Relaxed structures: MnAu9Cu2

In MnAu9Cu2, every Cu atom was replaced by Co, Ni or Pt. Each began in the structure of MnAu9Cu2, and the atoms and the lattice relaxed within its symmetry.

MnAu9Cu2 (P4/mmm), spin-polarized, relaxed in PBEsol (VASP):
{"group": "P4/mmm", "cell": {"a": 4.025, "c": 11.79}, "sites": [["Au", "1c", 0.5, 0.5, 0], ["Au", "2e", 0, 0.5, 0.5], ["Au", "2h", 0.5, 0.5, 0.3349], ["Au", "4i", 0, 0.5, 0.169], ["Cu", "2g", 0, 0, 0.3363], ["Mn", "1a", 0, 0, 0]]}
